Computed properties of Zn6S5Te (R3)

The starting structure is that of ZnS (P6_3mc), with 1/6 of the S replaced by Te in one ordered arrangement.

Structure relaxed by r2SCAN in the program VASP. Also run on that structure: the hybrid HSE06 (VASP). Relaxed separately: PBEsol (VASP) and the machine-learned potential PET-OMat-S.

Computing times, on virtual CPUs of a shared AMD EPYC server
Method | k-points | One run
r2SCAN (VASP) | 5×5×5 | not given
r2SCAN (GPAW) | 5×5×5 | 16 min on 8 CPUs
PBEsol (VASP) | 5×5×5 | not given
MS2 (GPAW) | 5×5×5 | 12 min on 8 CPUs
HLE17 (VASP) | 5×5×5 | not given
B3LYP (VASP) | 3×3×3 | not given
HSE06 (VASP) | 3×3×3 | not given
PET-OMat-S | n/a | 1.3 s on 1 CPU
One run is the wall time to compute the 12-atom cell from scratch, at fixed geometry with those k-points, plus any analysis of its bands, orbitals and charges, which differs between methods.

Spin-orbit coupling is left out of the properties listed below, though the crystal holds Te. The formation energy's elemental references include the S8 molecule.

The crystal is trigonal (R3). Its primitive cell in extended XYZ format, in Å:
12
Lattice="3.3677 1.9444 6.3856 -3.3677 1.9444 6.3856 0 -3.8887 6.3856" pbc="T T T"
S 2.269 -0.038 11.975
S 0 0 2.432
S -1.101 1.984 11.975
S 0 0 15.1
S -1.168 -1.946 11.975
Zn 0 0 6.22
Zn 2.435 -0.029 9.636
Zn 0 0 0.068
Zn -1.193 2.123 9.636
Zn 0 0 12.707
Zn -1.242 -2.094 9.636
Te 0 0 8.79

Band gap (eV): r2SCAN gives 2.26, HSE06 gives 2.85, PBEsol gives 1.67
Formation energy (eV/atom): r2SCAN gives −0.876, PBEsol gives −0.712, PET-OMat-S gives −0.728
Volume per atom (Å³): r2SCAN gives 20.91, PBEsol gives 20.54, PET-OMat-S gives 21.62
Bulk modulus (GPa): PET-OMat-S gives 63
Harmonic-mean electron mass (m_e): r2SCAN gives 0.190, PBEsol gives 0.160
Harmonic-mean hole mass (m_e): r2SCAN gives 0.48, PBEsol gives 0.41

In r2SCAN the gap is direct; the valence edge is mainly S p and Te p; the conduction edge is mainly Zn s and S s.

At 0 K, PET-OMat-S finds no imaginary vibration at the zone centre.